Relaxed structures: LiAgF2

Films of LiAgF2 with (11-20) faces were cut to different thicknesses. Each has the bulk's composition, and bare surfaces. Indices refer to the conventional cell of the ordered crystal (P63/mmc). The in-plane lattice was held at the bulk's, and all atoms relaxed.

The (11-20) surface of LiAgF2 (P63/mmc), 4.4 Å film, relaxed in PBEsol (VASP):
24
Lattice="11.4913 0 0 0 5.0912 0 0 0 15.9395" pbc="T T F"
F 6.854 1.059 6.483
F 10.383 1.059 6.483
F 1.108 4.032 6.483
F 4.638 4.032 6.483
Ag 2.873 0.347 6.57
Ag 8.618 4.744 6.57
Li 0 2.546 6.686
Li 5.746 2.546 6.686
Li 0 0 7.97
Li 5.746 0 7.97
F 1.097 1.561 7.97
F 4.648 1.561 7.97
Ag 8.618 2.039 7.97
Ag 2.873 3.052 7.97
F 6.843 3.531 7.97
F 10.394 3.531 7.97
Li 0 2.546 9.254
Li 5.746 2.546 9.254
Ag 2.873 0.347 9.37
Ag 8.618 4.744 9.37
F 6.854 1.059 9.457
F 10.383 1.059 9.457
F 1.108 4.032 9.457
F 4.638 4.032 9.457

The (11-20) surface of LiAgF2 (P63/mmc), 5.9 Å film, relaxed in PBEsol (VASP):
32
Lattice="11.4913 0 0 0 5.0912 0 0 0 17.4092" pbc="T T F"
F 6.882 1.068 6.458
F 10.355 1.068 6.458
F 1.136 4.023 6.458
F 4.609 4.023 6.458
Ag 2.873 0.434 6.615
Ag 8.618 4.657 6.615
Li 0 2.546 6.757
Li 5.746 2.546 6.757
Li 0 0 7.624
Li 5.746 0 7.624
F 1.116 1.521 7.874
F 4.63 1.521 7.874
Ag 8.618 1.977 7.926
Ag 2.873 3.115 7.926
F 6.861 3.57 7.874
F 10.376 3.57 7.874
Ag 2.873 0.569 9.483
F 6.861 1.025 9.535
F 10.376 1.025 9.535
F 1.116 4.066 9.535
F 4.63 4.066 9.535
Ag 8.618 4.522 9.483
Li 0 2.546 9.785
Li 5.746 2.546 9.785
Li 0 0 10.652
Li 5.746 0 10.652
Ag 8.618 2.112 10.794
Ag 2.873 2.98 10.794
F 1.136 1.478 10.951
F 4.609 1.478 10.951
F 6.882 3.614 10.951
F 10.355 3.614 10.951

The (11-20) surface of LiAgF2 (P63/mmc), 7.3 Å film, relaxed in PBEsol (VASP):
40
Lattice="11.4913 0 0 0 5.0912 0 0 0 18.8789" pbc="T T F"
F 6.876 1.032 6.486
F 10.361 1.032 6.486
F 1.13 4.059 6.486
F 4.615 4.059 6.486
Ag 2.873 0.451 6.597
Ag 8.618 4.641 6.597
Li 0 2.546 6.694
Li 5.746 2.546 6.694
Li 0 0 7.839
Li 5.746 0 7.839
F 1.116 1.601 7.904
F 4.63 1.601 7.904
F 6.861 3.49 7.904
F 10.376 3.49 7.904
Ag 8.618 1.895 7.999
Ag 2.873 3.196 7.999
Ag 2.873 0.648 9.439
F 6.805 0.921 9.439
F 10.431 0.921 9.439
Li 0 2.546 9.439
Li 5.746 2.546 9.439
F 1.06 4.17 9.439
F 4.686 4.17 9.439
Ag 8.618 4.444 9.439
Ag 8.618 1.895 10.879
Ag 2.873 3.196 10.879
Li 0 0 11.04
Li 5.746 0 11.04
F 1.116 1.601 10.975
F 4.63 1.601 10.975
F 6.861 3.49 10.975
F 10.376 3.49 10.975
Li 0 2.546 12.185
Li 5.746 2.546 12.185
Ag 2.873 0.451 12.282
Ag 8.618 4.641 12.282
F 6.876 1.032 12.393
F 10.361 1.032 12.393
F 1.13 4.059 12.393
F 4.615 4.059 12.393
